Relaxed structures: In3Al2As5

In In3Al2As5, one In atom in 12 (site 2 of 3) was replaced by Mg, Hg or Pb. All runs used one cell of 40 atoms, in which the atoms and the lattice relaxed.

Mg substituting for In (site 2 of 3) in In3Al2As5 (R3m), 1 in 12, relaxed in r2SCAN:
{"group": "R3m", "cell": {"a": 8.351, "c": 51.703}, "sites": [["Al", "3a", 0, 0, 0.5525], ["Al", "3a", 0, 0, 0.9476], ["Al", "9b", 0.0001, 0.5001, 0.948], ["Al", "9b", 0.1668, 0.3336, 0.8855], ["As", "3a", 0, 0, 0.2043], ["As", "3a", 0, 0, 0.3984], ["As", "3a", 0, 0, 0.6002], ["As", "3a", 0, 0, 0.801], ["As", "3a", 0, 0, 0.9948], ["As", "9b", 0.0009, 0.5005, 0.2047], ["As", "9b", 0.0092, 0.5046, 0.3981], ["As", "9b", 0.1669, 0.3338, 0.3286], ["As", "9b", 0.1669, 0.3338, 0.9333], ["As", "9b", 0.1673, 0.3347, 0.134], ["In", "3a", 0, 0, 0.1529], ["In", "3a", 0, 0, 0.3476], ["In", "9b", 0.0061, 0.5031, 0.7496], ["In", "9b", 0.1676, 0.3352, 0.6811], ["In", "9b", 0.1681, 0.3363, 0.4868], ["Mg", "3a", 0, 0, 0.7514]]}

Mg substituting for In (site 2 of 3) in In3Al2As5 (R3m), 1 in 12, relaxed in PBEsol:
{"group": "R3m", "cell": {"a": 8.332, "c": 51.551}, "sites": [["Al", "3a", 0, 0, 0.0526], ["Al", "3a", 0, 0, 0.4474], ["Al", "9b", 0.0004, 0.5002, 0.4479], ["Al", "9b", 0.1668, 0.3336, 0.3854], ["As", "3a", 0, 0, 0.0052], ["As", "3a", 0, 0, 0.1987], ["As", "3a", 0, 0, 0.3997], ["As", "3a", 0, 0, 0.6015], ["As", "3a", 0, 0, 0.7959], ["As", "9b", 0.0002, 0.5001, 0.0046], ["As", "9b", 0.0006, 0.5003, 0.4001], ["As", "9b", 0.0014, 0.5007, 0.1994], ["As", "9b", 0.1673, 0.3345, 0.1287], ["As", "9b", 0.1717, 0.3434, 0.9352], ["In", "3a", 0, 0, 0.6522], ["In", "3a", 0, 0, 0.8472], ["In", "9b", 0.0019, 0.501, 0.6522], ["In", "9b", 0.0021, 0.5011, 0.8465], ["In", "9b", 0.1701, 0.3401, 0.5839], ["Mg", "3a", 0, 0, 0.2482]]}

Hg substituting for In (site 2 of 3) in In3Al2As5 (R3m), 1 in 12, spin-polarized, relaxed in r2SCAN:
{"group": "R3m", "cell": {"a": 8.362, "c": 51.748}, "sites": [["Al", "3a", 0, 0, 0.5526], ["Al", "3a", 0, 0, 0.9474], ["Al", "9b", 0.0004, 0.5002, 0.9478], ["Al", "9b", 0.1668, 0.3336, 0.8855], ["As", "3a", 0, 0, 0.1018], ["As", "3a", 0, 0, 0.2957], ["As", "3a", 0, 0, 0.5054], ["As", "3a", 0, 0, 0.6981], ["As", "3a", 0, 0, 0.8997], ["As", "9b", 0.0001, 0.5, 0.5048], ["As", "9b", 0.0006, 0.5003, 0.9001], ["As", "9b", 0.0007, 0.5003, 0.6991], ["As", "9b", 0.1672, 0.3344, 0.6286], ["As", "9b", 0.1685, 0.337, 0.4355], ["Hg", "3a", 0, 0, 0.7478], ["In", "3a", 0, 0, 0.1527], ["In", "3a", 0, 0, 0.347], ["In", "9b", 0.0013, 0.5007, 0.1527], ["In", "9b", 0.1667, 0.3333, 0.6798], ["In", "9b", 0.1678, 0.3356, 0.0834]]}

Hg substituting for In (site 2 of 3) in In3Al2As5 (R3m), 1 in 12, spin-polarized, relaxed in PBEsol:
{"group": "R3m", "cell": {"a": 8.342, "c": 51.56}, "sites": [["Al", "3a", 0, 0, 0.0527], ["Al", "3a", 0, 0, 0.4475], ["Al", "9b", 0.0004, 0.5002, 0.4479], ["Al", "9b", 0.1668, 0.3336, 0.3855], ["As", "3a", 0, 0, 0.0052], ["As", "3a", 0, 0, 0.1984], ["As", "3a", 0, 0, 0.3997], ["As", "3a", 0, 0, 0.6017], ["As", "3a", 0, 0, 0.7958], ["As", "9b", 0.0001, 0.5001, 0.0046], ["As", "9b", 0.0006, 0.5003, 0.4001], ["As", "9b", 0.0008, 0.5004, 0.1992], ["As", "9b", 0.1672, 0.3344, 0.1286], ["As", "9b", 0.1692, 0.3384, 0.9354], ["Hg", "3a", 0, 0, 0.2479], ["In", "3a", 0, 0, 0.6526], ["In", "3a", 0, 0, 0.8471], ["In", "9b", 0.0003, 0.5001, 0.8465], ["In", "9b", 0.0015, 0.5007, 0.6526], ["In", "9b", 0.1681, 0.3363, 0.5834]]}

Pb substituting for In (site 2 of 3) in In3Al2As5 (R3m), 1 in 12, relaxed in r2SCAN:
{"group": "R3m", "cell": {"a": 8.408, "c": 51.888}, "sites": [["Al", "3a", 0, 0, 0.0533], ["Al", "3a", 0, 0, 0.4468], ["Al", "9b", 0.0008, 0.5004, 0.4479], ["Al", "9b", 0.1672, 0.3344, 0.3855], ["As", "3a", 0, 0, 0.1008], ["As", "3a", 0, 0, 0.3046], ["As", "3a", 0, 0, 0.4938], ["As", "3a", 0, 0, 0.7042], ["As", "3a", 0, 0, 0.8982], ["As", "9b", 0.0011, 0.5006, 0.4952], ["As", "9b", 0.0021, 0.5011, 0.7053], ["As", "9b", 0.1669, 0.3338, 0.6346], ["As", "9b", 0.1673, 0.3346, 0.4331], ["As", "9b", 0.1731, 0.3462, 0.2302], ["In", "3a", 0, 0, 0.653], ["In", "3a", 0, 0, 0.8473], ["In", "9b", 0.004, 0.502, 0.6542], ["In", "9b", 0.1673, 0.3347, 0.5837], ["In", "9b", 0.168, 0.336, 0.1795], ["Pb", "3a", 0, 0, 0.2506]]}

Pb substituting for In (site 2 of 3) in In3Al2As5 (R3m), 1 in 12, relaxed in PBEsol:
{"group": "R3m", "cell": {"a": 8.393, "c": 51.676}, "sites": [["Al", "3a", 0, 0, 0.5533], ["Al", "3a", 0, 0, 0.9469], ["Al", "9b", 0.001, 0.5005, 0.9479], ["Al", "9b", 0.167, 0.3341, 0.8855], ["As", "3a", 0, 0, 0.1018], ["As", "3a", 0, 0, 0.2958], ["As", "3a", 0, 0, 0.5061], ["As", "3a", 0, 0, 0.696], ["As", "3a", 0, 0, 0.8992], ["As", "9b", 0.0004, 0.5002, 0.6986], ["As", "9b", 0.0013, 0.5006, 0.9001], ["As", "9b", 0.0138, 0.5069, 0.1029], ["As", "9b", 0.1672, 0.3343, 0.838], ["As", "9b", 0.1675, 0.3351, 0.6282], ["In", "3a", 0, 0, 0.1527], ["In", "3a", 0, 0, 0.3469], ["In", "9b", 0.0022, 0.5011, 0.7495], ["In", "9b", 0.0027, 0.5013, 0.1537], ["In", "9b", 0.1683, 0.3367, 0.6793], ["Pb", "3a", 0, 0, 0.7498]]}
